Trigonal RbCsPtC2 from first principles

This crystal was derived from RbKPtC2 (P3m1) by replacing K by Cs.

How was it computed?
The geometry is from HSE06 (VASP, 520 eV cutoff) under symmetry constraints. Values from r2SCAN (VASP) and the machine-learned potential PET-MAD-S 1.6 follow a separate relaxation.

Computing times, on virtual CPUs of a shared Intel Xeon server
Method | k-points | One run
HSE06 (VASP) | 5×5×5 | not given
r2SCAN (VASP) | 5×5×5 | not given
rSCAN (GPAW) | 5×5×5 | 1.8 min on 2 CPUs
TM (VASP) | 5×5×5 | not given
G0W0@r2SCAN (VASP) | 4×4×4 | not given
evGW0@r2SCAN (VASP) | 3×3×2 | not given
PET-MAD-S 1.6 | n/a | under 1 s on 1 CPU
One run is the wall time to compute the 5-atom cell from scratch, at fixed geometry with those k-points, plus any analysis of its bands, orbitals and charges, which differs between methods.

Spin-orbit coupling is left out of the properties listed below, though the crystal holds Pt. The formation energy's elemental references include diamond-cubic C.

Where are the atoms?
The crystal is trigonal (P3m1). Its primitive cell in fractional coordinates:
a, b, c = 5.586, 5.586, 5.224 Å; α, β, γ = 90°, 90°, 120°
C 0.6667 0.3333 0.1061
C 0.6667 0.3333 0.3476
Cs 0.3333 0.6667 0.4451
Rb 0 0 0.9939
Pt 0.6667 0.3333 0.7277

What does the calculation predict?
Property | HSE06 | r2SCAN | PET-MAD-S 1.6
Band gap (eV) | 1.95 | 1.31 | n/a
Formation energy (eV/atom) | −0.129 | −0.211 | −0.187
Volume per atom (Å³) | 28.24 | 27.96 | 27.37
Bulk modulus (GPa) | n/a | n/a | 39
Harmonic-mean electron mass (m_e) | n/a | 0.343 | n/a
Shear modulus (GPa) | n/a | n/a | 13

In HSE06 the gap is direct. The self-consistent evGW0@r2SCAN in the program VASP gives a band gap of 1.88 eV. Local-orbital LDA in the program SIESTA disagrees on the volume per atom, giving 25.37 Å³. TM in the program VASP disagrees on the formation energy, giving −0.009 eV/atom.

What is known of its stability?
At 0 K, PBEsol in the program Quantum ESPRESSO finds no imaginary vibration at the zone centre.